Relaxed structures: Hg2Zn2STe3

In Hg2Zn2STe3, every Hg atom was replaced by Mg, Cd or Pb. Each began in the structure of Hg2Zn2STe3, and the atoms and the lattice relaxed within its symmetry.

Hg2Zn2STe3 (R3m), unstable to distortion according to a learned potential, relaxed in r2SCAN (our DFT code):
{"group": "R3m", "cell": {"a": 4.356, "c": 43.188}, "sites": [["Hg", "3a", 0, 0, 0.1315], ["Hg", "3a", 0, 0, 0.625], ["S", "3a", 0, 0, 0.1904], ["Te", "3a", 0, 0, 0.437], ["Te", "3a", 0, 0, 0.6896], ["Te", "3a", 0, 0, 0.9306], ["Zn", "3a", 0, 0, 0.3761], ["Zn", "3a", 0, 0, 0.8697]]}

Hg2Zn2STe3 (R3m), unstable to distortion according to a learned potential, relaxed in PBEsol (our DFT code):
{"group": "R3m", "cell": {"a": 4.322, "c": 42.792}, "sites": [["Hg", "3a", 0, 0, 0.1317], ["Hg", "3a", 0, 0, 0.6249], ["S", "3a", 0, 0, 0.1905], ["Te", "3a", 0, 0, 0.4372], ["Te", "3a", 0, 0, 0.6896], ["Te", "3a", 0, 0, 0.9306], ["Zn", "3a", 0, 0, 0.3761], ["Zn", "3a", 0, 0, 0.8694]]}

Hg2Zn2STe3 (R3m), unstable to distortion according to a learned potential, relaxed in LDA (VASP):
{"group": "R3m", "cell": {"a": 4.282, "c": 42.442}, "sites": [["Hg", "3a", 0, 0, 0.1318], ["Hg", "3a", 0, 0, 0.6249], ["S", "3a", 0, 0, 0.1908], ["Te", "3a", 0, 0, 0.437], ["Te", "3a", 0, 0, 0.6897], ["Te", "3a", 0, 0, 0.9305], ["Zn", "3a", 0, 0, 0.3761], ["Zn", "3a", 0, 0, 0.8693]]}

Mg2Zn2STe3 (R3m), relaxed in PBEsol (our DFT code):
{"group": "R3m", "cell": {"a": 4.271, "c": 42.578}, "sites": [["Mg", "3a", 0, 0, 0.1319], ["Mg", "3a", 0, 0, 0.624], ["S", "3a", 0, 0, 0.1892], ["Te", "3a", 0, 0, 0.4384], ["Te", "3a", 0, 0, 0.6893], ["Te", "3a", 0, 0, 0.9307], ["Zn", "3a", 0, 0, 0.3772], ["Zn", "3a", 0, 0, 0.8694]]}

Cd2Zn2STe3 (R3m), unstable to distortion according to a learned potential, relaxed in PBEsol (our DFT code):
{"group": "R3m", "cell": {"a": 4.309, "c": 42.762}, "sites": [["Cd", "3a", 0, 0, 0.1315], ["Cd", "3a", 0, 0, 0.6246], ["S", "3a", 0, 0, 0.1902], ["Te", "3a", 0, 0, 0.4375], ["Te", "3a", 0, 0, 0.6895], ["Te", "3a", 0, 0, 0.9307], ["Zn", "3a", 0, 0, 0.3764], ["Zn", "3a", 0, 0, 0.8696]]}

Pb2Zn2STe3 (R3m), unstable to distortion according to a learned potential, relaxed in PBEsol (our DFT code):
{"group": "R3m", "cell": {"a": 4.162, "c": 51.706}, "sites": [["Pb", "3a", 0, 0, 0.3753], ["Pb", "3a", 0, 0, 0.8685], ["S", "3a", 0, 0, 0.8038], ["Te", "3a", 0, 0, 0.0759], ["Te", "3a", 0, 0, 0.3057], ["Te", "3a", 0, 0, 0.5693], ["Zn", "3a", 0, 0, 0.1295], ["Zn", "3a", 0, 0, 0.6219]]}

Pb2Zn2STe3 (R3m), unstable to distortion according to a learned potential, relaxed in LDA (VASP):
{"group": "R3m", "cell": {"a": 4.12, "c": 51.034}, "sites": [["Pb", "3a", 0, 0, 0.3751], ["Pb", "3a", 0, 0, 0.8681], ["S", "3a", 0, 0, 0.8039], ["Te", "3a", 0, 0, 0.0762], ["Te", "3a", 0, 0, 0.3059], ["Te", "3a", 0, 0, 0.5694], ["Zn", "3a", 0, 0, 0.1296], ["Zn", "3a", 0, 0, 0.6219]]}

Cd2Zn2STe3 (R3m), held on the lattice of Hg2Zn2STe3, relaxed in r2SCAN (our DFT code):
{"group": "R3m", "cell": {"a": 4.356, "c": 43.186}, "sites": [["Cd", "3a", 0, 0, 0.3755], ["Cd", "3a", 0, 0, 0.8686], ["S", "3a", 0, 0, 0.81], ["Te", "3a", 0, 0, 0.0692], ["Te", "3a", 0, 0, 0.3104], ["Te", "3a", 0, 0, 0.5626], ["Zn", "3a", 0, 0, 0.1301], ["Zn", "3a", 0, 0, 0.6235]]}

Cd2Zn2STe3 (R3m), held on the lattice of Hg2Zn2STe3, relaxed in PBEsol (our DFT code):
{"group": "R3m", "cell": {"a": 4.322, "c": 42.792}, "sites": [["Cd", "3a", 0, 0, 0.1315], ["Cd", "3a", 0, 0, 0.6245], ["S", "3a", 0, 0, 0.1902], ["Te", "3a", 0, 0, 0.4375], ["Te", "3a", 0, 0, 0.6895], ["Te", "3a", 0, 0, 0.9308], ["Zn", "3a", 0, 0, 0.3764], ["Zn", "3a", 0, 0, 0.8696]]}
